Crystal record: Fe2LaO (Imma)

This crystal was derived from Fe2BiO (I41/amd) by replacing Bi by La.

PBEsol: plane-wave DFT (VASP), gave the structure

Computing times, on virtual CPUs of a shared AMD EPYC server
Method | k-points | One run
PBEsol (VASP) | 9×9×9 | not given
PBEsol+DMFT (w2dynamics) | 8×8×8 | 13 min on 8 CPUs
One run is the wall time to compute the 8-atom cell from scratch, at fixed geometry with those k-points, plus any analysis of its bands, orbitals and charges, which differs between methods. DMFT's k-points and times are for primitive cells, which can have fewer atoms, and one run covers its bands and all the iterations of its loop.

The cell's proportions changed by 154% as it relaxed. The density of states is a broadened average over interpolated bands, and can be 20% or more from the value at the Fermi level itself. The spins were started antiparallel, and another order may lie lower.

The crystal is orthorhombic (Imma). Its primitive cell in extended XYZ format, in Å:
8
Lattice="-2.5082 3.4852 3.3618 2.5082 -3.4852 3.3618 2.5082 3.4852 -3.3618" pbc="T T T"
O 2.508 0 1.064
O 0 0 3.979
Fe 2.508 1.743 0.84
Fe 1.254 3.485 -0.84
Fe 0 1.743 4.202
Fe 1.254 0 2.521
La 0 0 0.181
La 0 3.485 1.5

Property | PBEsol
Formation energy (eV/atom) | −0.622
Spin moment per atom (μB) | 0.14
Volume per atom (Å³) | 14.69
Density of states at E_F (states/eV per atom) | 0.57

It has no band gap in PBEsol, and the states at the Fermi level are mainly Fe d. PBEsol in the program GPAW has no result, as it didn't converge within the allowed steps. The machine-learned potential CHGNet 0.3.0 has no result, as it relaxes the crystal to another structure. Dynamical mean-field theory (PBEsol+DMFT in w2dynamics; U = 7.2 eV and J = 0.82 eV on Fe d; a static U of 8 eV on O p; no 4f states) describes the paramagnet at 600 K. Such results depend on U and J, and some true Mott insulators stay metals. The paramagnet is a metal whose quasiparticles are damped, so its mass enhancement is rough. It has a mass enhancement of 2.9 and unscreened d moments of up to 1.4 μB.